Relaxed structures: InGaSSe

In InGaSSe, every In atom was replaced by Na, Au or Tl. Each began in the structure of InGaSSe, and the atoms and the lattice relaxed within its symmetry.

AuGaSSe (R3m), held on the lattice of InGaSSe, relaxed in PBE+D3(BJ) (VASP):
{"group": "R3m", "cell": {"a": 3.801, "c": 24.053}, "sites": [["Au", "3a", 0, 0, 0.0061], ["Ga", "3a", 0, 0, 0.1099], ["S", "3a", 0, 0, 0.8192], ["Se", "3a", 0, 0, 0.6224]]}
